Relaxed structures: TiIrCo4

In TiIrCo4, a fraction x of the Ti atoms was replaced by Al. Every composition used one cell of 24 atoms with 4 of these sites, and the atoms and the lattice relaxed.

Ti3AlIr4Co16 (P-43m), spin-polarized, relaxed in PBEsol (VASP):
{"group": "P-43m", "cell": {"a": 6.549}, "sites": [["Al", "1a", 0, 0, 0], ["Co", "4e", 0.3752, 0.3752, 0.6248], ["Co", "12i", 0.125, 0.125, 0.6251], ["Ir", "4e", 0.251, 0.251, 0.251], ["Ti", "3c", 0, 0.5, 0.5]]}

TiAlIr2Co8 (P-4m2), spin-polarized, relaxed in r2SCAN (VASP) (doubtful):
{"group": "P-4m2", "cell": {"a": 4.689, "c": 6.59}, "sites": [["Al", "1a", 0, 0, 0], ["Co", "4j", 0, 0.2493, 0.3727], ["Co", "4k", 0.246, 0.5, 0.1249], ["Ir", "2g", 0, 0.5, 0.7463], ["Ti", "1c", 0.5, 0.5, 0.5]]}

TiAlIr2Co8 (P-4m2), spin-polarized, relaxed in PBEsol (VASP):
{"group": "P-4m2", "cell": {"a": 4.628, "c": 6.549}, "sites": [["Al", "1a", 0, 0, 0], ["Co", "4j", 0, 0.25, 0.375], ["Co", "4k", 0.2485, 0.5, 0.1248], ["Ir", "2g", 0, 0.5, 0.7486], ["Ti", "1c", 0.5, 0.5, 0.5]]}

TiAl3Ir4Co16 (P-43m), spin-polarized, relaxed in PBEsol (VASP):
{"group": "P-43m", "cell": {"a": 6.544}, "sites": [["Al", "3d", 0, 0, 0.5], ["Co", "4e", 0.1257, 0.1257, 0.1257], ["Co", "12i", 0.1249, 0.3746, 0.3746], ["Ir", "4e", 0.2505, 0.2505, 0.7495], ["Ti", "1b", 0.5, 0.5, 0.5]]}

AlIrCo4 (F-43m), spin-polarized, relaxed in r2SCAN (VASP):
{"group": "F-43m", "cell": {"a": 6.605}, "sites": [["Al", "4a", 0, 0, 0], ["Co", "16e", 0.1262, 0.1262, 0.6262], ["Ir", "4c", 0.25, 0.25, 0.25]]}

AlIrCo4 (F-43m), spin-polarized, relaxed in PBEsol (VASP):
{"group": "F-43m", "cell": {"a": 6.54}, "sites": [["Al", "4a", 0, 0, 0], ["Co", "16e", 0.1254, 0.1254, 0.6254], ["Ir", "4c", 0.25, 0.25, 0.25]]}
